Relaxed structures: ScAgSn

In ScAgSn, every Sc atom was replaced by Y, Lu or Hf. Each began in the structure of ScAgSn, and the atoms and the lattice relaxed within its symmetry.

YAgSn (P-62m), relaxed in PBEsol:
{"group": "P-62m", "cell": {"a": 7.286, "c": 4.447}, "sites": [["Ag", "3g", 0, 0.2448, 0.5], ["Sn", "1a", 0, 0, 0], ["Sn", "2d", "1/3", "2/3", 0.5], ["Y", "3f", 0, 0.5708, 0]]}

HfAgSn (P-62m), unstable to distortion according to a learned potential, relaxed in PBEsol:
{"group": "P-62m", "cell": {"a": 6.986, "c": 4.28}, "sites": [["Ag", "3g", 0, 0.2452, 0.5], ["Hf", "3f", 0, 0.5723, 0], ["Sn", "1a", 0, 0, 0], ["Sn", "2d", "1/3", "2/3", 0.5]]}

LuAgSn (P-62m), held on the lattice of ScAgSn, relaxed in r2SCAN:
{"group": "P-62m", "cell": {"a": 7.152, "c": 4.328}, "sites": [["Ag", "3g", 0, 0.2465, 0.5], ["Lu", "3f", 0, 0.5697, 0], ["Sn", "1a", 0, 0, 0], ["Sn", "2d", "1/3", "2/3", 0.5]]}

LuAgSn (P-62m), held on the lattice of ScAgSn, relaxed in PBEsol:
{"group": "P-62m", "cell": {"a": 7.067, "c": 4.297}, "sites": [["Ag", "3g", 0, 0.2457, 0.5], ["Lu", "3f", 0, 0.5687, 0], ["Sn", "1a", 0, 0, 0], ["Sn", "2d", "1/3", "2/3", 0.5]]}
